Mg3CdHgSSe4 (Pm)

Mg3CdHgSSe4 was modelled from Cd4HgSSe4 (R3m; itself made from CdSe by substitution) by replacing 75% of the Cd by Mg in an ordered pattern.

Structure relaxed by PBEsol in the program VASP. Relaxed separately: the machine-learned potential PET-OMAD-S.

Computing times, on virtual CPUs of a shared server
Method | k-points | One run
PBEsol (VASP) | 5×3×1 | 4.5 min on 1 CPU
PET-OMAD-S | n/a | 1.4 s on 1 CPU
One run is the wall time to compute the 20-atom cell from scratch, at fixed geometry with those k-points, plus any analysis of its bands, orbitals and charges, which differs between methods.

Spin-orbit coupling is left out of the properties listed below, though the crystal holds Hg. The formation energy's elemental references include the S8 molecule.

Band gap (eV): PBEsol gives 0.64
Formation energy (eV/atom): PBEsol gives −0.896, PET-OMAD-S gives −0.901
Volume per atom (Å³): PBEsol gives 26.36, PET-OMAD-S gives 26.31
Bulk modulus (GPa): PET-OMAD-S gives 49
Harmonic-mean electron mass (m_e): PBEsol gives 0.101

In PBEsol the gap is direct in this ordered cell; the valence edge is mainly Se p; the conduction edge is mainly Se s and Hg s.

At 0 K, PET-OMAD-S finds no imaginary vibration in a supercell of 40 atoms.

The crystal is monoclinic (Pm). Its primitive cell in POSCAR format:
Mg3CdHgSSe4
1.0
-2.1132 -3.6601 0
-6.3144 3.6456 -0.0112
2.082 -1.202 -17.106
S Se Mg Cd Hg
2 8 6 2 2
Direct
0.5 0.8576 0.0497
0 0.3444 0.05
0 0.7473 0.2397
0.5 0.2473 0.2399
0 0.1515 0.4528
0.5 0.6511 0.4526
0.5 0.0486 0.6496
0 0.5506 0.6524
0 0.9448 0.8583
0.5 0.4571 0.8527
0 0.0023 0.0086
0.5 0.898 0.1927
0 0.3981 0.1929
0 0.2014 0.6032
0.5 0.6988 0.6029
0 0.6009 0.8028
0.5 0.5044 0.0068
0.5 0.099 0.8039
0 0.7987 0.3943
0.5 0.2981 0.3941